Relaxed structures: Fe2CoNi2Ir7

In Fe2CoNi2Ir7, every Co atom was replaced by Mn or Os. Each began in the structure of Fe2CoNi2Ir7, and the atoms and the lattice relaxed within its symmetry.

Fe2CoNi2Ir7 (Cmm2), spin-polarized, relaxed in PBEsol:
{"group": "Cmm2", "cell": {"a": 5.25, "b": 15.655, "c": 7.412}, "sites": [["Co", "2a", 0, 0, 0.5012], ["Co", "2a", 0, 0, 0.9982], ["Fe", "4c", 0.25, 0.25, 0.7453], ["Fe", "4e", 0, 0.1686, 0.003], ["Ir", "2b", 0, 0.5, 0.5003], ["Ir", "2b", 0, 0.5, 0.999], ["Ir", "4e", 0, 0.3269, 0.0003], ["Ir", "4e", 0, 0.3292, 0.5011], ["Ir", "8f", 0.2433, 0.0853, 0.2488], ["Ir", "8f", 0.2434, 0.0868, 0.7516], ["Ni", "4c", 0.25, 0.25, 0.2498], ["Ni", "4e", 0, 0.1679, 0.5005]]}

Fe2CoNi2Ir7 (Cmm2), spin-polarized, relaxed in HSE06 (doubtful):
{"group": "Cmm2", "cell": {"a": 5.314, "b": 15.88, "c": 7.628}, "sites": [["Co", "2a", 0, 0, 0.0003], ["Co", "2a", 0, 0, 0.5026], ["Fe", "4c", 0.25, 0.25, 0.7416], ["Fe", "4e", 0, 0.1682, 0.0122], ["Ir", "2b", 0, 0.5, 0.0001], ["Ir", "2b", 0, 0.5, 0.5048], ["Ir", "4e", 0, 0.3306, 0.0013], ["Ir", "4e", 0, 0.332, 0.4983], ["Ir", "8f", 0.2499, 0.4147, 0.2489], ["Ir", "8f", 0.2499, 0.4131, 0.7513], ["Ni", "4c", 0.25, 0.25, 0.2503], ["Ni", "4e", 0, 0.1678, 0.492]]}

MnFe2Ni2Ir7 (Cmm2), spin-polarized, relaxed in HSE06 (doubtful):
{"group": "Cmm2", "cell": {"a": 5.338, "b": 15.996, "c": 7.635}, "sites": [["Fe", "4c", 0.25, 0.25, 0.2608], ["Fe", "4e", 0, 0.1722, 0.9882], ["Ir", "2b", 0, 0.5, 0.4957], ["Ir", "2b", 0, 0.5, 0.9987], ["Ir", "4e", 0, 0.3311, 0.9987], ["Ir", "4e", 0, 0.3326, 0.5015], ["Ir", "8f", 0.2485, 0.4118, 0.2481], ["Ir", "8f", 0.2499, 0.0868, 0.7513], ["Mn", "2a", 0, 0, 0.4975], ["Mn", "2a", 0, 0, 0.9991], ["Ni", "4c", 0.25, 0.25, 0.7482], ["Ni", "4e", 0, 0.1674, 0.5081]]}

MnFe2Ni2Ir7 (Cmm2), spin-polarized, relaxed in HISS (doubtful):
{"group": "Cmm2", "cell": {"a": 5.343, "b": 15.977, "c": 7.669}, "sites": [["Fe", "4c", 0.25, 0.25, 0.2614], ["Fe", "4e", 0, 0.1718, 0.9883], ["Ir", "2b", 0, 0.5, 0.4979], ["Ir", "2b", 0, 0.5, 0.9989], ["Ir", "4e", 0, 0.3314, 0.9956], ["Ir", "4e", 0, 0.3356, 0.504], ["Ir", "8f", 0.246, 0.4105, 0.2488], ["Ir", "8f", 0.2489, 0.4147, 0.7515], ["Mn", "2a", 0, 0, 0.0004], ["Mn", "2a", 0, 0, 0.4944], ["Ni", "4c", 0.25, 0.25, 0.7462], ["Ni", "4e", 0, 0.1661, 0.508]]}

Fe2Ni2OsIr7 (Cmm2), spin-polarized, relaxed in HSE06 (doubtful):
{"group": "Cmm2", "cell": {"a": 5.379, "b": 15.884, "c": 7.594}, "sites": [["Fe", "4c", 0.25, 0.25, 0.7408], ["Fe", "4e", 0, 0.167, 0.0115], ["Ir", "2b", 0, 0.5, 0.5019], ["Ir", "2b", 0, 0.5, 0.9992], ["Ir", "4e", 0, 0.3262, 0.0005], ["Ir", "4e", 0, 0.3278, 0.4988], ["Ir", "8f", 0.2468, 0.4166, 0.2487], ["Ir", "8f", 0.2478, 0.4145, 0.7495], ["Ni", "4c", 0.25, 0.25, 0.2544], ["Ni", "4e", 0, 0.1651, 0.4967], ["Os", "2a", 0, 0, 0.0002], ["Os", "2a", 0, 0, 0.5009]]}

Fe2Ni2OsIr7 (Cmm2), spin-polarized, relaxed in HISS (doubtful):
{"group": "Cmm2", "cell": {"a": 5.382, "b": 15.902, "c": 7.578}, "sites": [["Fe", "4c", 0.25, 0.25, 0.7415], ["Fe", "4e", 0, 0.1657, 0.0116], ["Ir", "2b", 0, 0.5, 0.5024], ["Ir", "2b", 0, 0.5, 0.9989], ["Ir", "4e", 0, 0.3261, 0.0003], ["Ir", "4e", 0, 0.329, 0.4988], ["Ir", "8f", 0.2447, 0.418, 0.2485], ["Ir", "8f", 0.2455, 0.4151, 0.7496], ["Ni", "4c", 0.25, 0.25, 0.2554], ["Ni", "4e", 0, 0.1646, 0.4953], ["Os", "2a", 0, 0, 0.0001], ["Os", "2a", 0, 0, 0.5001]]}
